Relaxed structures: Sr7CaTi8O24

In Sr7CaTi8O24, every Ti atom was replaced by Zr, Sn or Hf. Each began in the structure of Sr7CaTi8O24, and the atoms and the lattice relaxed within its symmetry.

Sr7CaZr8O24 (Pm-3m), held on the lattice of Sr7CaTi8O24, relaxed in PBE (VASP):
{"group": "Pm-3m", "cell": {"a": 7.869}, "sites": [["Ca", "1b", 0.5, 0.5, 0.5], ["O", "12i", 0, 0.2508, 0.2508], ["O", "12j", 0.2522, 0.2522, 0.5], ["Sr", "1a", 0, 0, 0], ["Sr", "3c", 0, 0.5, 0.5], ["Sr", "3d", 0, 0, 0.5], ["Zr", "8g", 0.2504, 0.2504, 0.2504]]}
